Ca2Pd6Si (R-3m)

The starting structure is a calculated one from the Alexandria database (agm005752209).

PBEsol: plane-wave DFT (our DFT code), gave the structure
r2SCAN: meta-GGA DFT (our DFT code), relaxed for itself

Computing times, on virtual CPUs of a shared AMD EPYC server
Method | k-points | One run
PBEsol (our DFT code) | 7×7×7 | 44 s on 1 CPU
r2SCAN (our DFT code) | 7×7×7 | 40 s on 1 CPU
mBEEF (VASP) | 7×7×7 | not given
HSE06 (our DFT code) | 7×7×7 | 57 s on 8 CPUs
HISS (our DFT code) | 7×7×7 | 54 s on 8 CPUs
One run is the wall time to compute the 9-atom cell from scratch, at fixed geometry with those k-points, plus any analysis of its bands, orbitals and charges, which differs between methods.

PBEsol: This metal's shear constants change too much with the k-mesh or smearing to give. The density of states is a broadened average over interpolated bands, and can be 20% or more from the value at the Fermi level itself.

Trigonal, R-3m (No. 166, hexagonal axes), with a = 5.923 Å, c = 15.144 Å
Si 3a (0, 0, 0)
Ca 6c (0, 0, 0.2546)
Pd 18h (0.1769, 0.3539, 0.0925)

The machine-learned potential PET-OMat-S relaxes the crystal into a higher symmetry, or very nearly so.

Property | PBEsol | r2SCAN
Formation energy (eV/atom) | −0.748 | −0.782
Volume per atom (Å³) | 17.04 | 17.46
Bulk modulus (GPa) | 123 | 118
Density of states at E_F (states/eV per atom) | 0.24 | 0.21
Highest phonon at Γ (cm⁻¹) | 428 | 431

It has no band gap in PBEsol. It has none in HSE06 or HISS either.